Relaxed structures: BaRh3Sn2

Biaxial strain was applied to BaRh3Sn2 in the (11-20) plane. Positive strain is tensile. Indices refer to the conventional cell of the ordered crystal (P6/mmm). The atoms and the rest of the lattice relaxed, so that the only stress is the imposed one.

BaRh3Sn2 (P6/mmm), relaxed in r2SCAN:
{"group": "P6/mmm", "cell": {"a": 6.077, "c": 3.963}, "sites": [["Ba", "1a", 0, 0, 0], ["Rh", "3g", 0, 0.5, 0.5], ["Sn", "2c", "1/3", "2/3", 0]]}

BaRh3Sn2 (P6/mmm), relaxed in PBEsol:
{"group": "P6/mmm", "cell": {"a": 5.983, "c": 3.98}, "sites": [["Ba", "1a", 0, 0, 0], ["Rh", "3g", 0, 0.5, 0.5], ["Sn", "2c", "1/3", "2/3", 0]]}

BaRh3Sn2 (P6/mmm), relaxed in r2SCAN+SOC:
{"group": "P6/mmm", "cell": {"a": 6.076, "c": 3.965}, "sites": [["Ba", "1a", 0, 0, 0], ["Rh", "3g", 0, 0.5, 0.5], ["Sn", "2c", "1/3", "2/3", 0]]}

BaRh3Sn2 (P6/mmm), relaxed in HSE06:
{"group": "P6/mmm", "cell": {"a": 6.048, "c": 3.953}, "sites": [["Ba", "1a", 0, 0, 0], ["Rh", "3g", 0, 0.5, 0.5], ["Sn", "2c", "1/3", "2/3", 0]]}

BaRh3Sn2 (P6/mmm), -1% biaxial strain in the (11-20) plane, relaxed in r2SCAN:
{"group": "Cmmm", "cell": {"a": 6.13, "b": 10.42, "c": 3.924}, "sites": [["Ba", "2a", 0, 0, 0], ["Rh", "2c", 0, 0.5, 0.5], ["Rh", "4f", 0.25, 0.25, 0.5], ["Sn", "4i", 0, 0.3331, 0]]}

BaRh3Sn2 (P6/mmm), -1% biaxial strain in the (11-20) plane, relaxed in PBEsol:
{"group": "Cmmm", "cell": {"a": 6.037, "b": 10.259, "c": 3.94}, "sites": [["Ba", "2a", 0, 0, 0], ["Rh", "2c", 0, 0.5, 0.5], ["Rh", "4f", 0.25, 0.25, 0.5], ["Sn", "4i", 0, 0.3331, 0]]}

BaRh3Sn2 (P6/mmm), -1% biaxial strain in the (11-20) plane, relaxed in r2SCAN+SOC:
{"group": "Cmmm", "cell": {"a": 6.129, "b": 10.418, "c": 3.925}, "sites": [["Ba", "2a", 0, 0, 0], ["Rh", "2c", 0, 0.5, 0.5], ["Rh", "4f", 0.25, 0.25, 0.5], ["Sn", "4i", 0, 0.3331, 0]]}

BaRh3Sn2 (P6/mmm), -1% biaxial strain in the (11-20) plane, relaxed in HSE06:
{"group": "Cmmm", "cell": {"a": 6.1, "b": 10.37, "c": 3.914}, "sites": [["Ba", "2a", 0, 0, 0], ["Rh", "2c", 0, 0.5, 0.5], ["Rh", "4f", 0.25, 0.25, 0.5], ["Sn", "4i", 0, 0.3332, 0]]}

BaRh3Sn2 (P6/mmm), -2% biaxial strain in the (11-20) plane, relaxed in r2SCAN:
{"group": "Cmmm", "cell": {"a": 6.189, "b": 10.314, "c": 3.884}, "sites": [["Ba", "2a", 0, 0, 0], ["Rh", "2c", 0, 0.5, 0.5], ["Rh", "4f", 0.25, 0.25, 0.5], ["Sn", "4i", 0, 0.3328, 0]]}

BaRh3Sn2 (P6/mmm), -2% biaxial strain in the (11-20) plane, relaxed in PBEsol:
{"group": "Cmmm", "cell": {"a": 6.095, "b": 10.155, "c": 3.9}, "sites": [["Ba", "2a", 0, 0, 0], ["Rh", "2c", 0, 0.5, 0.5], ["Rh", "4f", 0.25, 0.25, 0.5], ["Sn", "4i", 0, 0.3327, 0]]}

BaRh3Sn2 (P6/mmm), -2% biaxial strain in the (11-20) plane, relaxed in r2SCAN+SOC:
{"group": "Cmmm", "cell": {"a": 6.188, "b": 10.313, "c": 3.885}, "sites": [["Ba", "2a", 0, 0, 0], ["Rh", "2c", 0, 0.5, 0.5], ["Rh", "4f", 0.25, 0.25, 0.5], ["Sn", "4i", 0, 0.3328, 0]]}

BaRh3Sn2 (P6/mmm), -2% biaxial strain in the (11-20) plane, relaxed in HSE06:
{"group": "Cmmm", "cell": {"a": 6.155, "b": 10.265, "c": 3.875}, "sites": [["Ba", "2a", 0, 0, 0], ["Rh", "2c", 0, 0.5, 0.5], ["Rh", "4f", 0.25, 0.25, 0.5], ["Sn", "4i", 0, 0.3329, 0]]}

BaRh3Sn2 (P6/mmm), -3% biaxial strain in the (11-20) plane, relaxed in r2SCAN:
{"group": "Cmmm", "cell": {"a": 6.252, "b": 10.209, "c": 3.845}, "sites": [["Ba", "2a", 0, 0, 0], ["Rh", "2c", 0, 0.5, 0.5], ["Rh", "4f", 0.25, 0.25, 0.5], ["Sn", "4i", 0, 0.3324, 0]]}

BaRh3Sn2 (P6/mmm), -3% biaxial strain in the (11-20) plane, relaxed in PBEsol:
{"group": "Cmmm", "cell": {"a": 6.157, "b": 10.052, "c": 3.86}, "sites": [["Ba", "2a", 0, 0, 0], ["Rh", "2c", 0, 0.5, 0.5], ["Rh", "4f", 0.25, 0.25, 0.5], ["Sn", "4i", 0, 0.3322, 0]]}

BaRh3Sn2 (P6/mmm), -3% biaxial strain in the (11-20) plane, relaxed in r2SCAN+SOC:
{"group": "Cmmm", "cell": {"a": 6.251, "b": 10.208, "c": 3.846}, "sites": [["Ba", "2a", 0, 0, 0], ["Rh", "2c", 0, 0.5, 0.5], ["Rh", "4f", 0.25, 0.25, 0.5], ["Sn", "4i", 0, 0.3324, 0]]}

BaRh3Sn2 (P6/mmm), -3% biaxial strain in the (11-20) plane, relaxed in HSE06:
{"group": "Cmmm", "cell": {"a": 6.214, "b": 10.16, "c": 3.835}, "sites": [["Ba", "2a", 0, 0, 0], ["Rh", "2c", 0, 0.5, 0.5], ["Rh", "4f", 0.25, 0.25, 0.5], ["Sn", "4i", 0, 0.3325, 0]]}

BaRh3Sn2 (P6/mmm), -3% biaxial strain in the (11-20) plane, other dimensions held, relaxed in r2SCAN:
{"group": "Cmmm", "cell": {"a": 6.077, "b": 10.209, "c": 3.845}, "sites": [["Ba", "2a", 0, 0, 0], ["Rh", "2c", 0, 0.5, 0.5], ["Rh", "4f", 0.25, 0.25, 0.5], ["Sn", "4i", 0, 0.3328, 0]]}

BaRh3Sn2 (P6/mmm), -3% biaxial strain in the (11-20) plane, other dimensions held, relaxed in PBEsol:
{"group": "Cmmm", "cell": {"a": 5.983, "b": 10.052, "c": 3.86}, "sites": [["Ba", "2a", 0, 0, 0], ["Rh", "2c", 0, 0.5, 0.5], ["Rh", "4f", 0.25, 0.25, 0.5], ["Sn", "4i", 0, 0.3327, 0]]}

BaRh3Sn2 (P6/mmm), -3% biaxial strain in the (11-20) plane, other dimensions held, relaxed in r2SCAN+SOC:
{"group": "Cmmm", "cell": {"a": 6.076, "b": 10.208, "c": 3.846}, "sites": [["Ba", "2a", 0, 0, 0], ["Rh", "2c", 0, 0.5, 0.5], ["Rh", "4f", 0.25, 0.25, 0.5], ["Sn", "4i", 0, 0.3328, 0]]}

BaRh3Sn2 (P6/mmm), -3% biaxial strain in the (11-20) plane, other dimensions held, relaxed in HSE06:
{"group": "Cmmm", "cell": {"a": 6.048, "b": 10.16, "c": 3.835}, "sites": [["Ba", "2a", 0, 0, 0], ["Rh", "2c", 0, 0.5, 0.5], ["Rh", "4f", 0.25, 0.25, 0.5], ["Sn", "4i", 0, 0.3329, 0]]}
